Relaxed structures: Ta2NbSi6

Biaxial strain was applied to Ta2NbSi6 in the (001) plane. Positive strain is tensile. Indices refer to the conventional cell of the ordered crystal (C222). On the hexagonal axes of the simpler crystal in which Nb and Ta aren't told apart, (001) is of the type {0001}. The atoms and the rest of the lattice relaxed, so that the only stress is the imposed one.

Ta2NbSi6 (C222), +0.8% biaxial strain in the (001) plane, relaxed in PBE (VASP):
{"group": "C222", "cell": {"a": 4.845, "b": 8.396, "c": 6.582}, "sites": [["Nb", "2b", 0, 0.5, 0], ["Si", "4g", 0, 0.1589, 0], ["Si", "8l", 0.2385, 0.0789, 0.3328], ["Ta", "4k", 0.25, 0.25, 0.6655]]}

Ta2NbSi6 (C222), +1.6% biaxial strain in the (001) plane, relaxed in PBE (VASP):
{"group": "C222", "cell": {"a": 4.884, "b": 8.463, "c": 6.565}, "sites": [["Nb", "2b", 0, 0.5, 0], ["Si", "4g", 0, 0.1586, 0], ["Si", "8l", 0.2382, 0.0788, 0.3329], ["Ta", "4k", 0.25, 0.25, 0.6655]]}

Ta2NbSi6 (C222), +2.4% biaxial strain in the (001) plane, relaxed in PBE (VASP):
{"group": "C222", "cell": {"a": 4.922, "b": 8.529, "c": 6.549}, "sites": [["Nb", "2b", 0, 0.5, 0], ["Si", "4g", 0, 0.1585, 0], ["Si", "8l", 0.2379, 0.0787, 0.3329], ["Ta", "4k", 0.25, 0.25, 0.6656]]}

Ta2NbSi6 (C222), +2.4% biaxial strain in the (001) plane, other dimensions held, relaxed in PBE (VASP):
{"group": "C222", "cell": {"a": 4.922, "b": 8.529, "c": 6.6}, "sites": [["Nb", "2b", 0, 0.5, 0], ["Si", "4g", 0, 0.1587, 0], ["Si", "8l", 0.2382, 0.0788, 0.3329], ["Ta", "4k", 0.25, 0.25, 0.6655]]}
